Ga4Al4P3N5 (I-42m)

Ga4Al4P3N5 was modelled from GaAlP2 (P-4m2; itself made from GaP by substitution) by replacing 62.5% of the P by N in an ordered pattern.

The geometry is from LDA (VASP, 520 eV cutoff) under symmetry constraints. Values from the machine-learned potential PET-OMat-S follow a separate relaxation.

Computing times, on virtual CPUs of a shared server
Method | k-points | One run
LDA (VASP) | 6×6×6 | 3.3 min on 2 CPUs
r2SCAN (VASP) | 6×6×6 | 3.2 min on 6 CPUs
PET-OMat-S | n/a | under 1 s on 1 CPU
One run is the wall time to compute the 16-atom cell from scratch, at fixed geometry with those k-points, plus any analysis of its bands, orbitals and charges, which differs between methods.

The density of states is a broadened average over interpolated bands, and can be 20% or more from the value at the Fermi level itself. The orbitals' densities at the program's own Fermi level add up to more than the LDA density of states. Two such values in three are over 10% too low, and some by half. The formation energy's elemental references include orthorhombic P.

Method | Formation energy (eV/atom) | Volume per atom (Å³) | Bulk modulus (GPa) | Density of states within 0.4 eV of E_F (states/eV per atom)
LDA | −0.779 | 13.55 | n/a | 0.04
PET-OMat-S | −0.611 | 14.25 | 124 | n/a

It has no band gap in LDA, and the states at the Fermi level are mainly P p and Ga p.

At 0 K, PET-OMat-S finds no imaginary vibration in a supercell of 64 atoms. Its LDA energy of mixing from GaAlP2 and GaAlN2 in the P-4m2 structure is +201 meV/atom.

data_Ga4Al4P3N5
_symmetry_space_group_name_H-M 'I-42m'
_symmetry_Int_Tables_number 121
_cell_length_a 4.812
_cell_length_b 4.812
_cell_length_c 18.727
_cell_angle_alpha 90
_cell_angle_beta 90
_cell_angle_gamma 90
loop_
_atom_site_label
_atom_site_fract_x
_atom_site_fract_y
_atom_site_fract_z
Al1 0.2778 0.2778 0.4359
P1 0 0 0.2448
N1 0 0.5 0.1146
N2 0 0 0
P2 0 0 0.5
Ga1 0.2626 0.2626 0.1711